Relaxed structures: HfVO4

Films of HfVO4 with (110) faces were cut to different thicknesses. Each has the bulk's composition, and bare surfaces. Indices refer to the conventional cell of the ordered crystal (I41md). On the tetragonal axes of the simpler crystal in which V and Hf aren't told apart, (110) is of the type {100}. The in-plane lattice was held at the bulk's, and all atoms relaxed.

The (110) surface of HfVO4 (I41md), 4.7 Å film, spin-polarized, relaxed in PBE:
12
Lattice="5.6327 0.0001 0 -2.2957 5.1436 0 0 0 17.2427" pbc="T T F"
O 2.339 2.281 6.467
O -1.654 4.595 6.522
Hf 0.976 1.182 7.488
V 2.741 3.699 7.451
O 4.732 0.514 8.188
O 0.877 3.16 8.333
O 3.693 3.16 8.91
O 1.916 0.514 9.054
Hf 3.792 1.182 9.755
V -0.076 3.699 9.791
O 1.162 4.595 10.721
O -0.477 2.281 10.776

The (110) surface of HfVO4 (I41md), 7.1 Å film, spin-polarized, relaxed in PBE:
18
Lattice="5.6327 0.0001 0 -2.2957 5.1436 0 0 0 19.6053" pbc="T T F"
O 2.261 2.368 6.463
O -1.803 4.653 6.471
V 2.677 3.775 7.427
Hf 0.846 1.3 7.519
O 4.677 0.53 8.191
O 0.799 3.194 8.335
O 1.94 0.505 8.906
O 3.664 3.179 8.857
Hf 3.636 1.264 9.803
V -0.337 3.821 9.803
O -0.259 2.07 10.748
O 1.339 4.55 10.699
O -1.373 4.603 11.27
O 2.542 1.915 11.415
Hf 2.511 3.875 12.086
V 0.688 1.411 12.178
O 5.205 0.458 13.142
O 1.02 2.821 13.134

The (110) surface of HfVO4 (I41md), 9.5 Å film, spin-polarized, relaxed in PBE:
24
Lattice="5.6327 0.0001 0 -2.2957 5.1436 0 0 0 21.9679" pbc="T T F"
O 2.296 2.39 6.463
O -1.732 4.615 6.468
V 2.753 3.766 7.445
Hf 0.905 1.278 7.518
O 4.711 0.49 8.138
O 0.832 3.17 8.347
O 3.719 3.145 8.807
O 1.989 0.465 8.878
Hf 3.73 1.188 9.827
V -0.265 3.781 9.801
O -0.253 2.046 10.725
O 1.338 4.529 10.697
O -1.401 4.618 11.243
O 2.486 1.957 11.271
Hf 2.582 3.76 12.14
V 0.883 1.209 12.167
O 0.841 3.037 13.09
O 4.867 0.574 13.161
O 1.98 0.598 13.621
O 3.563 3.062 13.83
Hf -0.243 3.849 14.45
V 3.9 1.194 14.523
O -0.584 2.044 15.5
O 1.148 4.961 15.505
